Relaxed structures: Sc4Pt2PdAg

One point defect at a time was put into Sc4Pt2PdAg: Sc vacancy (8-fold site); Ag vacancy; Sc-on-Ag antisite. The perfect cell has 32 atoms. Its lattice was held, and the atoms relaxed.

Sc4Pt2PdAg (R-3m), relaxed in r2SCAN+D3(BJ)-ATM:
{"group": "R-3m", "cell": {"a": 4.667, "c": 22.872}, "sites": [["Ag", "3b", 0, 0, 0.5], ["Pd", "3a", 0, 0, 0], ["Pt", "6c", 0, 0, 0.2495], ["Sc", "6c", 0, 0, 0.1228], ["Sc", "6c", 0, 0, 0.373]]}

A neutral Sc vacancy (8-fold site) in Sc4Pt2PdAg (R-3m), 32-atom cell, relaxed in r2SCAN:
{"group": "R3m", "cell": {"a": 9.366, "c": 22.949}, "sites": [["Ag", "3a", 0, 0, 0.4991], ["Ag", "9b", 0.214, 0.107, 0.1548], ["Pd", "3a", 0, 0, 0.9911], ["Pd", "9b", 0.1691, 0.3383, 0.336], ["Pt", "3a", 0, 0, 0.2582], ["Pt", "3a", 0, 0, 0.7504], ["Pt", "9b", 0.1668, 0.3336, 0.5867], ["Pt", "9b", 0.1755, 0.351, 0.0826], ["Sc", "3a", 0, 0, 0.375], ["Sc", "3a", 0, 0, 0.6301], ["Sc", "3a", 0, 0, 0.8745], ["Sc", "9b", 0.1677, 0.3354, 0.9574], ["Sc", "9b", 0.1722, 0.3444, 0.2135], ["Sc", "9b", 0.1725, 0.3451, 0.7084], ["Sc", "9b", 0.1728, 0.3455, 0.4601]]}

A neutral Sc vacancy (8-fold site) in Sc4Pt2PdAg (R-3m), 32-atom cell, relaxed in PBEsol:
{"group": "R3m", "cell": {"a": 9.291, "c": 22.763}, "sites": [["Ag", "3a", 0, 0, 0.5015], ["Ag", "9b", 0.1074, 0.2148, 0.845], ["Pd", "3a", 0, 0, 0.0084], ["Pd", "9b", 0.004, 0.502, 0.9972], ["Pt", "3a", 0, 0, 0.2504], ["Pt", "3a", 0, 0, 0.7421], ["Pt", "9b", 0.0003, 0.5001, 0.7462], ["Pt", "9b", 0.0165, 0.5083, 0.2508], ["Sc", "3a", 0, 0, 0.1257], ["Sc", "3a", 0, 0, 0.3704], ["Sc", "3a", 0, 0, 0.6251], ["Sc", "9b", 0.002, 0.501, 0.3762], ["Sc", "9b", 0.0111, 0.5056, 0.1199], ["Sc", "9b", 0.0115, 0.5057, 0.6247], ["Sc", "9b", 0.0122, 0.5061, 0.873]]}

A neutral Sc vacancy (8-fold site) in Sc4Pt2PdAg (R-3m), 32-atom cell, relaxed in r2SCAN+D3(BJ)-ATM:
{"group": "R3m", "cell": {"a": 9.334, "c": 22.872}, "sites": [["Ag", "3a", 0, 0, 0.5011], ["Ag", "9b", 0.1074, 0.2149, 0.8451], ["Pd", "3a", 0, 0, 0.0081], ["Pd", "9b", 0.0046, 0.5023, 0.9973], ["Pt", "3a", 0, 0, 0.2497], ["Pt", "3a", 0, 0, 0.742], ["Pt", "9b", 0.0004, 0.5002, 0.7467], ["Pt", "9b", 0.0171, 0.5085, 0.2508], ["Sc", "3a", 0, 0, 0.1255], ["Sc", "3a", 0, 0, 0.3701], ["Sc", "3a", 0, 0, 0.625], ["Sc", "9b", 0.0019, 0.5009, 0.3761], ["Sc", "9b", 0.011, 0.5055, 0.12], ["Sc", "9b", 0.0114, 0.5057, 0.6248], ["Sc", "9b", 0.0124, 0.5062, 0.873]]}

A neutral Ag vacancy in Sc4Pt2PdAg (R-3m), 32-atom cell, relaxed in r2SCAN:
{"group": "R-3m", "cell": {"a": 9.366, "c": 22.949}, "sites": [["Ag", "9e", 0, 0.5, 0], ["Pd", "3b", 0, 0, 0.5], ["Pd", "9d", 0, 0.5, 0.5], ["Pt", "6c", 0, 0, 0.2506], ["Pt", "18h", 0.0011, 0.5006, 0.2502], ["Sc", "6c", 0, 0, 0.1248], ["Sc", "6c", 0, 0, 0.3762], ["Sc", "18h", 0.003, 0.5015, 0.8734], ["Sc", "18h", 0.0091, 0.5045, 0.624]]}

A neutral Ag vacancy in Sc4Pt2PdAg (R-3m), 32-atom cell, relaxed in PBEsol:
{"group": "R-3m", "cell": {"a": 9.291, "c": 22.763}, "sites": [["Ag", "9e", 0, 0.5, 0], ["Pd", "3b", 0, 0, 0.5], ["Pd", "9d", 0, 0.5, 0.5], ["Pt", "6c", 0, 0, 0.2506], ["Pt", "18h", 0.002, 0.501, 0.2498], ["Sc", "6c", 0, 0, 0.1246], ["Sc", "6c", 0, 0, 0.3761], ["Sc", "18h", 0.003, 0.5015, 0.8735], ["Sc", "18h", 0.0097, 0.5048, 0.6241]]}

A neutral Ag vacancy in Sc4Pt2PdAg (R-3m), 32-atom cell, relaxed in r2SCAN+D3(BJ)-ATM:
{"group": "R-3m", "cell": {"a": 9.334, "c": 22.872}, "sites": [["Ag", "9d", 0, 0.5, 0.5], ["Pd", "3a", 0, 0, 0], ["Pd", "9e", 0, 0.5, 0], ["Pt", "6c", 0, 0, 0.2494], ["Pt", "18h", 0.0012, 0.5006, 0.7501], ["Sc", "6c", 0, 0, 0.1239], ["Sc", "6c", 0, 0, 0.3754], ["Sc", "18h", 0.003, 0.5015, 0.3734], ["Sc", "18h", 0.0094, 0.5047, 0.1241]]}

A neutral Sc-on-Ag antisite in Sc4Pt2PdAg (R-3m), 32-atom cell, relaxed in r2SCAN:
{"group": "R-3m", "cell": {"a": 9.366, "c": 22.949}, "sites": [["Ag", "9e", 0, 0.5, 0], ["Pd", "3b", 0, 0, 0.5], ["Pd", "9d", 0, 0.5, 0.5], ["Pt", "6c", 0, 0, 0.2499], ["Pt", "18h", 0.0182, 0.5091, 0.745], ["Sc", "3a", 0, 0, 0], ["Sc", "6c", 0, 0, 0.1301], ["Sc", "6c", 0, 0, 0.3794], ["Sc", "18h", 0.0046, 0.5023, 0.128], ["Sc", "18h", 0.0101, 0.5051, 0.3783]]}

A neutral Sc-on-Ag antisite in Sc4Pt2PdAg (R-3m), 32-atom cell, relaxed in PBEsol:
{"group": "R-3m", "cell": {"a": 9.291, "c": 22.763}, "sites": [["Ag", "9e", 0, 0.5, 0], ["Pd", "3b", 0, 0, 0.5], ["Pd", "9d", 0, 0.5, 0.5], ["Pt", "6c", 0, 0, 0.2506], ["Pt", "18h", 0.0122, 0.5061, 0.7467], ["Sc", "3a", 0, 0, 0], ["Sc", "6c", 0, 0, 0.1299], ["Sc", "6c", 0, 0, 0.3786], ["Sc", "18h", 0.0035, 0.5017, 0.1276], ["Sc", "18h", 0.0084, 0.5042, 0.3781]]}

A neutral Sc-on-Ag antisite in Sc4Pt2PdAg (R-3m), 32-atom cell, relaxed in r2SCAN+D3(BJ)-ATM:
{"group": "R-3m", "cell": {"a": 9.334, "c": 22.872}, "sites": [["Ag", "9d", 0, 0.5, 0.5], ["Pd", "3a", 0, 0, 0], ["Pd", "9e", 0, 0.5, 0], ["Pt", "6c", 0, 0, 0.2501], ["Pt", "18h", 0.0169, 0.5085, 0.2453], ["Sc", "3b", 0, 0, 0.5], ["Sc", "6c", 0, 0, 0.1208], ["Sc", "6c", 0, 0, 0.37], ["Sc", "18h", 0.0045, 0.5023, 0.6279], ["Sc", "18h", 0.0098, 0.5049, 0.8783]]}
